Relaxed structures: InBi

The outermost plane of Bi on both faces of a (110) film of InBi was replaced by N, P or As. The film has 8 atoms in its cell. They relaxed, at the in-plane lattice that an earlier step gave it.

A (110) film of InBi, about 10 Å thick, relaxed in PBE (Quantum ESPRESSO):
8
Lattice="6.8536 0 0 0 4.8462 0 0 0 20.2707" pbc="T T F"
Bi 5.143 0 6.173
In 3.762 2.423 7.159
In 6.686 0 8.698
Bi 1.542 2.423 9.086
Bi 4.969 0 11.184
In 3.259 2.423 11.573
In 0.336 0 13.111
Bi 1.717 2.423 14.097

A (110) film of InBi, about 10 Å thick, relaxed in PW91 (SIESTA):
8
Lattice="6.8536 0 0 0 4.8462 0 0 0 20.2707" pbc="T T F"
Bi 5.155 0 6.139
In 3.754 2.423 7.134
In 6.682 0 8.685
Bi 1.543 2.423 9.091
Bi 4.97 0 11.179
In 3.256 2.423 11.585
In 0.327 0 13.137
Bi 1.728 2.423 14.131

A (110) film of InBi, about 10 Å thick, with N for the outermost Bi, relaxed in PBE (Quantum ESPRESSO):
8
Lattice="6.8536 0 0 0 4.8462 0 0 0 20.9339" pbc="T T F"
In 4.415 2.423 8.254
In 6.693 0 8.968
N 4.58 0 9.295
Bi 1.446 2.423 9.386
Bi 4.872 0 11.548
N 1.154 2.423 11.639
In 3.266 2.423 11.965
In 0.988 0 12.68

A (110) film of InBi, about 10 Å thick, with N for the outermost Bi, relaxed in PW91 (SIESTA):
8
Lattice="6.8536 0 0 0 4.8462 0 0 0 20.9339" pbc="T T F"
In 4.399 2.423 8.182
In 6.709 0 8.949
N 4.56 0 9.245
Bi 1.466 2.423 9.388
Bi 4.893 0 11.546
N 1.133 2.423 11.689
In 3.283 2.423 11.985
In 0.972 0 12.752

A (110) film of InBi, about 10 Å thick, with P for the outermost Bi, relaxed in PBE (Quantum ESPRESSO):
8
Lattice="6.8536 0 0 0 4.8462 0 0 0 20.9339" pbc="T T F"
P 5.058 0 7.041
In 3.95 2.423 7.606
In 6.612 0 9.085
Bi 1.514 2.423 9.302
Bi 4.941 0 11.632
In 3.185 2.423 11.849
In 0.523 0 13.327
P 1.632 2.423 13.893

A (110) film of InBi, about 10 Å thick, with P for the outermost Bi, relaxed in PW91 (SIESTA):
8
Lattice="6.8536 0 0 0 4.8462 0 0 0 20.9339" pbc="T T F"
P 5.07 0 6.986
In 3.94 2.423 7.581
In 6.608 0 9.069
Bi 1.515 2.423 9.317
Bi 4.942 0 11.617
In 3.182 2.423 11.865
In 0.513 0 13.352
P 1.644 2.423 13.948

A (110) film of InBi, about 10 Å thick, with As for the outermost Bi, relaxed in PBE (Quantum ESPRESSO):
8
Lattice="6.8536 0 0 0 4.8462 0 0 0 20.9339" pbc="T T F"
As 5.094 0 6.885
In 3.902 2.423 7.568
In 6.621 0 9.089
Bi 1.516 2.423 9.322
Bi 4.943 0 11.612
In 3.194 2.423 11.845
In 0.476 0 13.366
As 1.668 2.423 14.049

A (110) film of InBi, about 10 Å thick, with As for the outermost Bi, relaxed in PW91 (SIESTA):
8
Lattice="6.8536 0 0 0 4.8462 0 0 0 20.9339" pbc="T T F"
As 5.105 0 6.842
In 3.893 2.423 7.539
In 6.618 0 9.076
Bi 1.518 2.423 9.33
Bi 4.945 0 11.603
In 3.191 2.423 11.858
In 0.467 0 13.395
As 1.678 2.423 14.092
